Relaxed structures: In3P2O8

In In3P2O8, one P atom in 8 was replaced by Si or S. All runs used one cell of 52 atoms, in which the atoms and the lattice relaxed.

In3P2O8 (I-43d), relaxed in r2SCAN:
{"group": "I-43d", "cell": {"a": 11.166}, "sites": [["In", "24d", 0, 0.25, 0.7557], ["O", "16c", 0.036, 0.036, 0.036], ["O", "48e", 0.0377, 0.119, 0.6261], ["P", "16c", 0.0452, 0.4548, 0.5452]]}

In3P2O8 (I-43d), relaxed in PBEsol:
{"group": "I-43d", "cell": {"a": 11.147}, "sites": [["In", "24d", 0, 0.25, 0.7557], ["O", "16c", 0.0371, 0.0371, 0.0371], ["O", "48e", 0.0395, 0.1197, 0.6249], ["P", "16c", 0.0449, 0.4551, 0.5449]]}

In3P2O8 (I-43d), relaxed in r2SCAN+D3(BJ)-ATM:
{"group": "I-43d", "cell": {"a": 11.128}, "sites": [["In", "24d", 0, 0.25, 0.7558], ["O", "16c", 0.0367, 0.0367, 0.0367], ["O", "48e", 0.0384, 0.1185, 0.6261], ["P", "16c", 0.0448, 0.4552, 0.5448]]}

Si substituting for P in In3P2O8 (I-43d), 1 in 8, spin-polarized, relaxed in r2SCAN:
{"group": "R3", "cell": {"a": 15.661, "c": 9.82}, "sites": [["In", "9b", 0.0167, 0.7652, 0.9805], ["In", "9b", 0.1054, 0.423, 0.1932], ["In", "9b", 0.1592, 0.0661, 0.3233], ["In", "9b", 0.1725, 0.087, 0.8321], ["O", "3a", 0, 0, 0.4144], ["O", "3a", 0, 0, 0.9166], ["O", "9b", 0.0271, 0.4671, 0.3203], ["O", "9b", 0.0307, 0.5531, 0.8147], ["O", "9b", 0.0469, 0.6977, 0.354], ["O", "9b", 0.0503, 0.2099, 0.875], ["O", "9b", 0.0536, 0.8638, 0.3526], ["O", "9b", 0.0589, 0.3758, 0.8546], ["O", "9b", 0.1067, 0.0421, 0.1239], ["O", "9b", 0.112, 0.0362, 0.6375], ["O", "9b", 0.1463, 0.3549, 0.3642], ["O", "9b", 0.152, 0.788, 0.864], ["P", "3a", 0, 0, 0.0757], ["P", "9b", 0.0207, 0.4573, 0.476], ["P", "9b", 0.0361, 0.5651, 0.97], ["Si", "3a", 0, 0, 0.5852]]}

Si substituting for P in In3P2O8 (I-43d), 1 in 8, spin-polarized, relaxed in PBEsol:
{"group": "R3", "cell": {"a": 15.616, "c": 9.804}, "sites": [["In", "9b", 0.0135, 0.7634, 0.9844], ["In", "9b", 0.1037, 0.4223, 0.1916], ["In", "9b", 0.1594, 0.0659, 0.3232], ["In", "9b", 0.1724, 0.0872, 0.8314], ["O", "3a", 0, 0, 0.4122], ["O", "3a", 0, 0, 0.9145], ["O", "9b", 0.0259, 0.4678, 0.3188], ["O", "9b", 0.029, 0.5514, 0.8143], ["O", "9b", 0.0488, 0.6983, 0.3574], ["O", "9b", 0.0523, 0.2084, 0.8743], ["O", "9b", 0.0547, 0.8656, 0.3527], ["O", "9b", 0.0607, 0.376, 0.8571], ["O", "9b", 0.1081, 0.045, 0.1223], ["O", "9b", 0.1133, 0.0376, 0.6355], ["O", "9b", 0.1439, 0.3546, 0.3655], ["O", "9b", 0.1491, 0.785, 0.863], ["P", "3a", 0, 0, 0.0749], ["P", "9b", 0.0212, 0.4595, 0.4757], ["P", "9b", 0.0358, 0.564, 0.9707], ["Si", "3a", 0, 0, 0.5841]]}

S substituting for P in In3P2O8 (I-43d), 1 in 8, relaxed in r2SCAN:
{"group": "R3", "cell": {"a": 15.962, "c": 9.713}, "sites": [["In", "9b", 0.0078, 0.2522, 0.9839], ["In", "9b", 0.084, 0.6679, 0.1635], ["In", "9b", 0.1665, 0.0841, 0.3489], ["In", "9b", 0.1803, 0.0909, 0.8336], ["O", "3a", 0, 0, 0.4349], ["O", "3a", 0, 0, 0.9377], ["O", "9b", 0.0247, 0.5544, 0.3114], ["O", "9b", 0.0315, 0.4759, 0.8105], ["O", "9b", 0.054, 0.3542, 0.3533], ["O", "9b", 0.0551, 0.8527, 0.8579], ["O", "9b", 0.0593, 0.1979, 0.3583], ["O", "9b", 0.0608, 0.697, 0.8563], ["O", "9b", 0.1012, 0.0588, 0.1393], ["O", "9b", 0.1058, 0.0462, 0.6435], ["O", "9b", 0.1428, 0.3574, 0.8581], ["O", "9b", 0.1447, 0.7872, 0.3572], ["P", "3a", 0, 0, 0.5978], ["P", "9b", 0.0265, 0.5586, 0.4694], ["P", "9b", 0.0322, 0.4712, 0.9678], ["S", "3a", 0, 0, 0.0911]]}

S substituting for P in In3P2O8 (I-43d), 1 in 8, relaxed in PBEsol:
{"group": "R3", "cell": {"a": 15.917, "c": 9.696}, "sites": [["In", "9b", 0.0004, 0.7501, 0.4947], ["In", "9b", 0.0045, 0.2507, 0.9878], ["In", "9b", 0.1683, 0.0843, 0.3491], ["In", "9b", 0.1786, 0.09, 0.8334], ["O", "3a", 0, 0, 0.4309], ["O", "3a", 0, 0, 0.9368], ["O", "9b", 0.0245, 0.5531, 0.3104], ["O", "9b", 0.0289, 0.475, 0.8097], ["O", "9b", 0.0561, 0.3562, 0.3566], ["O", "9b", 0.0576, 0.8566, 0.8582], ["O", "9b", 0.0606, 0.1978, 0.3581], ["O", "9b", 0.0606, 0.6979, 0.8585], ["O", "9b", 0.1024, 0.0581, 0.1391], ["O", "9b", 0.107, 0.0486, 0.64], ["O", "9b", 0.142, 0.3588, 0.8578], ["O", "9b", 0.1429, 0.7848, 0.3576], ["P", "3a", 0, 0, 0.5948], ["P", "9b", 0.0272, 0.5578, 0.4696], ["P", "9b", 0.0312, 0.4715, 0.9681], ["S", "3a", 0, 0, 0.0916]]}

S substituting for P in In3P2O8 (I-43d), 1 in 8, relaxed in r2SCAN+D3(BJ)-ATM:
{"group": "R3", "cell": {"a": 15.894, "c": 9.678}, "sites": [["In", "9b", 0.0058, 0.2511, 0.9862], ["In", "9b", 0.0839, 0.6678, 0.1631], ["In", "9b", 0.1673, 0.0843, 0.3486], ["In", "9b", 0.1793, 0.0904, 0.8339], ["O", "3a", 0, 0, 0.4328], ["O", "3a", 0, 0, 0.9364], ["O", "9b", 0.0251, 0.5538, 0.311], ["O", "9b", 0.0311, 0.476, 0.8103], ["O", "9b", 0.0553, 0.3555, 0.3541], ["O", "9b", 0.0563, 0.8541, 0.8588], ["O", "9b", 0.0598, 0.1982, 0.3591], ["O", "9b", 0.0613, 0.6974, 0.8564], ["O", "9b", 0.1015, 0.0596, 0.1387], ["O", "9b", 0.1062, 0.0468, 0.642], ["O", "9b", 0.1421, 0.3583, 0.8577], ["O", "9b", 0.1438, 0.7858, 0.3572], ["P", "3a", 0, 0, 0.5961], ["P", "9b", 0.0266, 0.5578, 0.4695], ["P", "9b", 0.0316, 0.4715, 0.9682], ["S", "3a", 0, 0, 0.0905]]}
